Relaxed structures: YSb

In YSb, a fraction x of the Y atoms was replaced by Sc. Every composition used one cell of 6 atoms with 3 of these sites, and the atoms and the lattice relaxed.

YSb (Immm), relaxed in PBE (VASP):
{"group": "Immm", "cell": {"a": 4.387, "b": 4.389, "c": 6.204}, "sites": [["Sb", "2a", 0, 0, 0], ["Y", "2c", 0, 0, 0.5]]}
